Relaxed structures: PdNi2Ge4

One point defect at a time was put into PdNi2Ge4: Ge vacancy (10-fold site); Ge vacancy (6-fold site). The perfect cell has 28 atoms. Its lattice was held, and the atoms relaxed.

A neutral Ge vacancy (10-fold site) in PdNi2Ge4 (R-3m), 28-atom cell, relaxed in r2SCAN:
{"group": "R3m", "cell": {"a": 7.618, "c": 25.391}, "sites": [["Ge", "3a", 0, 0, 0.3989], ["Ge", "3a", 0, 0, 0.6222], ["Ge", "3a", 0, 0, 0.8019], ["Ge", "9b", 0.0195, 0.5098, 0.8062], ["Ge", "9b", 0.1667, 0.3334, 0.7194], ["Ge", "9b", 0.1667, 0.3334, 0.5288], ["Ge", "9b", 0.168, 0.3359, 0.9394], ["Ni", "3a", 0, 0, 0.0976], ["Ni", "3a", 0, 0, 0.897], ["Ni", "9b", 0.1676, 0.3353, 0.4344], ["Ni", "9b", 0.1773, 0.3546, 0.234], ["Pd", "3a", 0, 0, 0.9967], ["Pd", "9b", 0.0238, 0.5119, 0.0004]]}

A neutral Ge vacancy (10-fold site) in PdNi2Ge4 (R-3m), 28-atom cell, relaxed in PBEsol:
{"group": "R3m", "cell": {"a": 7.594, "c": 25.284}, "sites": [["Ge", "3a", 0, 0, 0.3987], ["Ge", "3a", 0, 0, 0.6224], ["Ge", "3a", 0, 0, 0.8017], ["Ge", "9b", 0.0005, 0.5003, 0.3851], ["Ge", "9b", 0.0006, 0.5003, 0.1958], ["Ge", "9b", 0.0214, 0.5107, 0.8062], ["Ge", "9b", 0.168, 0.3361, 0.94], ["Ni", "3a", 0, 0, 0.0969], ["Ni", "3a", 0, 0, 0.8971], ["Ni", "9b", 0.1676, 0.3353, 0.4344], ["Ni", "9b", 0.1767, 0.3534, 0.2342], ["Pd", "3a", 0, 0, 0.9965], ["Pd", "9b", 0.0264, 0.5132, 0.0005]]}

A neutral Ge vacancy (6-fold site) in PdNi2Ge4 (R-3m), 28-atom cell, relaxed in r2SCAN:
{"group": "R3m", "cell": {"a": 7.618, "c": 25.391}, "sites": [["Ge", "3a", 0, 0, 0.1112], ["Ge", "3a", 0, 0, 0.3063], ["Ge", "3a", 0, 0, 0.6939], ["Ge", "9b", 0.0018, 0.5009, 0.8883], ["Ge", "9b", 0.0023, 0.5011, 0.6981], ["Ge", "9b", 0.1684, 0.3368, 0.4465], ["Ge", "9b", 0.1703, 0.3406, 0.6333], ["Ni", "3a", 0, 0, 0.4007], ["Ni", "3a", 0, 0, 0.6008], ["Ni", "9b", 0.0045, 0.5022, 0.3983], ["Ni", "9b", 0.1731, 0.3461, 0.9353], ["Pd", "3a", 0, 0, 0.5006], ["Pd", "9b", 0.17, 0.34, 0.8329]]}

A neutral Ge vacancy (6-fold site) in PdNi2Ge4 (R-3m), 28-atom cell, relaxed in PBEsol:
{"group": "R3m", "cell": {"a": 7.594, "c": 25.284}, "sites": [["Ge", "3a", 0, 0, 0.1133], ["Ge", "3a", 0, 0, 0.3063], ["Ge", "3a", 0, 0, 0.6943], ["Ge", "9b", 0.0018, 0.5009, 0.8873], ["Ge", "9b", 0.0025, 0.5013, 0.6983], ["Ge", "9b", 0.1684, 0.3367, 0.4469], ["Ge", "9b", 0.1707, 0.3414, 0.6327], ["Ni", "3a", 0, 0, 0.401], ["Ni", "3a", 0, 0, 0.6007], ["Ni", "9b", 0.0041, 0.502, 0.3985], ["Ni", "9b", 0.1735, 0.347, 0.9349], ["Pd", "3a", 0, 0, 0.5006], ["Pd", "9b", 0.1678, 0.3356, 0.8332]]}
